Relaxed structures: YScAlN3

A uniaxial stress strained YScAlN3 along [001]. Positive strain is tensile. Indices refer to the conventional cell of the ordered crystal (Imm2). The atoms and the rest of the lattice relaxed, so that the only stress is the imposed one.

YScAlN3 (Imm2), +1.2% uniaxial strain along [001], relaxed in r2SCAN (VASP):
{"group": "Imm2", "cell": {"a": 3.149, "b": 4.639, "c": 9.614}, "sites": [["Al", "2a", 0, 0, 0.6692], ["N", "2b", 0, 0.5, 0.0115], ["N", "2b", 0, 0.5, 0.3119], ["N", "2b", 0, 0.5, 0.677], ["Sc", "2a", 0, 0, 0.3303], ["Y", "2a", 0, 0, 0]]}

YScAlN3 (Imm2), +1.2% uniaxial strain along [001], relaxed in LDA (VASP):
{"group": "Imm2", "cell": {"a": 3.115, "b": 4.578, "c": 9.488}, "sites": [["Al", "2a", 0, 0, 0.6691], ["N", "2b", 0, 0.5, 0.0098], ["N", "2b", 0, 0.5, 0.3127], ["N", "2b", 0, 0.5, 0.6772], ["Sc", "2a", 0, 0, 0.3314], ["Y", "2a", 0, 0, 0.9998]]}

YScAlN3 (Imm2), +2.4% uniaxial strain along [001], relaxed in r2SCAN (VASP):
{"group": "Imm2", "cell": {"a": 3.147, "b": 4.618, "c": 9.728}, "sites": [["Al", "2a", 0, 0, 0.6698], ["N", "2b", 0, 0.5, 0.0116], ["N", "2b", 0, 0.5, 0.3119], ["N", "2b", 0, 0.5, 0.6769], ["Sc", "2a", 0, 0, 0.3293], ["Y", "2a", 0, 0, 0.0005]]}

YScAlN3 (Imm2), +2.4% uniaxial strain along [001], relaxed in LDA (VASP):
{"group": "Imm2", "cell": {"a": 3.111, "b": 4.56, "c": 9.601}, "sites": [["Al", "2a", 0, 0, 0.6698], ["N", "2b", 0, 0.5, 0.0096], ["N", "2b", 0, 0.5, 0.3128], ["N", "2b", 0, 0.5, 0.677], ["Sc", "2a", 0, 0, 0.3305], ["Y", "2a", 0, 0, 0.0003]]}

YScAlN3 (Imm2), +3.6% uniaxial strain along [001], relaxed in r2SCAN (VASP):
{"group": "Imm2", "cell": {"a": 3.146, "b": 4.598, "c": 9.842}, "sites": [["Al", "2a", 0, 0, 0.6704], ["N", "2b", 0, 0.5, 0.0118], ["N", "2b", 0, 0.5, 0.312], ["N", "2b", 0, 0.5, 0.6768], ["Sc", "2a", 0, 0, 0.3282], ["Y", "2a", 0, 0, 0.0009]]}

YScAlN3 (Imm2), +3.6% uniaxial strain along [001], relaxed in LDA (VASP):
{"group": "Imm2", "cell": {"a": 3.108, "b": 4.542, "c": 9.713}, "sites": [["Al", "2a", 0, 0, 0.6706], ["N", "2b", 0, 0.5, 0.0093], ["N", "2b", 0, 0.5, 0.3127], ["N", "2b", 0, 0.5, 0.6769], ["Sc", "2a", 0, 0, 0.3297], ["Y", "2a", 0, 0, 0.0009]]}

YScAlN3 (Imm2), +3.6% uniaxial strain along [001], other dimensions held, relaxed in r2SCAN (VASP):
{"group": "Imm2", "cell": {"a": 3.152, "b": 4.659, "c": 9.842}, "sites": [["Al", "2a", 0, 0, 0.6702], ["N", "2b", 0, 0.5, 0.0118], ["N", "2b", 0, 0.5, 0.3118], ["N", "2b", 0, 0.5, 0.6769], ["Sc", "2a", 0, 0, 0.3285], ["Y", "2a", 0, 0, 0.0009]]}

YScAlN3 (Imm2), +3.6% uniaxial strain along [001], other dimensions held, relaxed in LDA (VASP):
{"group": "Imm2", "cell": {"a": 3.12, "b": 4.595, "c": 9.713}, "sites": [["Al", "2a", 0, 0, 0.6703], ["N", "2b", 0, 0.5, 0.0094], ["N", "2b", 0, 0.5, 0.3127], ["N", "2b", 0, 0.5, 0.677], ["Sc", "2a", 0, 0, 0.3298], ["Y", "2a", 0, 0, 0.0008]]}
